Relaxed structures: PtAl

In PtAl, every Pt atom was replaced by Ni or Ru. Each began in the structure of PtAl, and the atoms and the lattice relaxed within its symmetry.

RuAl (R-3m), unstable to distortion according to a learned potential, relaxed in PBEsol (VASP):
{"group": "R-3m", "cell": {"a": 2.845, "c": 11.794}, "sites": [["Al", "3b", 0, 0, 0.5], ["Ru", "3a", 0, 0, 0]]}

NiAl (R-3m), held on the lattice of PtAl, spin-polarized, relaxed in PBEsol (VASP):
{"group": "R-3m", "cell": {"a": 2.895, "c": 12.125}, "sites": [["Al", "3b", 0, 0, 0.5], ["Ni", "3a", 0, 0, 0]]}
